Relaxed structures: BiAgSeTe

One point defect at a time was put into BiAgSeTe: Te-on-Ag antisite; Bi-on-Ag antisite; Te vacancy. The perfect cell has 28 atoms. Its lattice was held, and the atoms relaxed.

BiAgSeTe (R3m), relaxed in PBE (VASP):
{"group": "R3m", "cell": {"a": 4.318, "c": 20.452}, "sites": [["Ag", "3a", 0, 0, 0.5052], ["Bi", "3a", 0, 0, 0.9945], ["Se", "3a", 0, 0, 0.2449], ["Te", "3a", 0, 0, 0.7554]]}

A neutral Te-on-Ag antisite in BiAgSeTe (R3m), 28-atom cell, relaxed in PBE (VASP):
{"group": "R3", "cell": {"a": 11.425, "c": 20.452}, "sites": [["Ag", "9b", 0.0493, 0.8123, 0.7417], ["Ag", "9b", 0.1427, 0.4337, 0.0775], ["Bi", "3a", 0, 0, 0.5648], ["Bi", "9b", 0.048, 0.8095, 0.2314], ["Bi", "9b", 0.1471, 0.4282, 0.5668], ["Se", "3a", 0, 0, 0.8217], ["Se", "9b", 0.0503, 0.8104, 0.4825], ["Se", "9b", 0.1271, 0.4042, 0.8161], ["Te", "3a", 0, 0, 0.0807], ["Te", "3a", 0, 0, 0.3238], ["Te", "9b", 0.0609, 0.8066, 0.9948], ["Te", "9b", 0.1509, 0.4282, 0.3255]]}

A neutral Bi-on-Ag antisite in BiAgSeTe (R3m), 28-atom cell, relaxed in PBE (VASP):
{"group": "R3", "cell": {"a": 11.425, "c": 20.452}, "sites": [["Ag", "9b", 0.0438, 0.8083, 0.7431], ["Ag", "9b", 0.1404, 0.4345, 0.0778], ["Bi", "3a", 0, 0, 0.0789], ["Bi", "3a", 0, 0, 0.5659], ["Bi", "9b", 0.058, 0.8194, 0.2322], ["Bi", "9b", 0.1525, 0.4283, 0.5663], ["Se", "3a", 0, 0, 0.8156], ["Se", "9b", 0.0435, 0.8032, 0.484], ["Se", "9b", 0.1321, 0.4167, 0.8151], ["Te", "3a", 0, 0, 0.3313], ["Te", "9b", 0.0551, 0.8058, 0.992], ["Te", "9b", 0.1443, 0.4306, 0.3256]]}

A neutral Te vacancy in BiAgSeTe (R3m), 28-atom cell, relaxed in PBE (VASP):
27
Lattice="-4.3183 -4.9864 -6.8172 6.4775 -1.2466 -6.8172 2.1592 -6.233 6.8172" pbc="T T T"
Se 2.14 -6.515 -8.741
Bi 2.13 -8.733 -6.892
Bi -0.029 -5.007 -6.904
Bi 4.641 -4.785 -6.355
Te -2.158 -3.756 -5.026
Te 2.109 -11.332 -4.866
Te 4.254 -7.627 -4.934
Te 2.03 -3.78 -4.936
Te -0.126 -7.48 -4.745
Ag 6.866 -5.128 -4.174
Ag 5.39 -2.756 -4.135
Ag -2.403 -6.325 -3.495
Ag 0.01 -10.026 -3.326
Ag 2.096 -6.269 -3.311
Ag -0.088 -2.473 -3.283
Ag 4.309 -10.068 -3.2
Se 1.965 -1.194 -1.757
Se -2.395 -8.83 -1.748
Se 2.138 -8.816 -1.702
Se 4.11 -5.034 -1.726
Se 6.376 -8.904 -1.566
Se -0.042 -4.861 -1.613
Bi 8.533 -7.474 -0.157
Bi 2.17 -3.763 -0.183
Bi -0.043 -7.429 -0.083
Bi 4.292 -7.51 -0.035
Te 1.974 -6.217 1.872
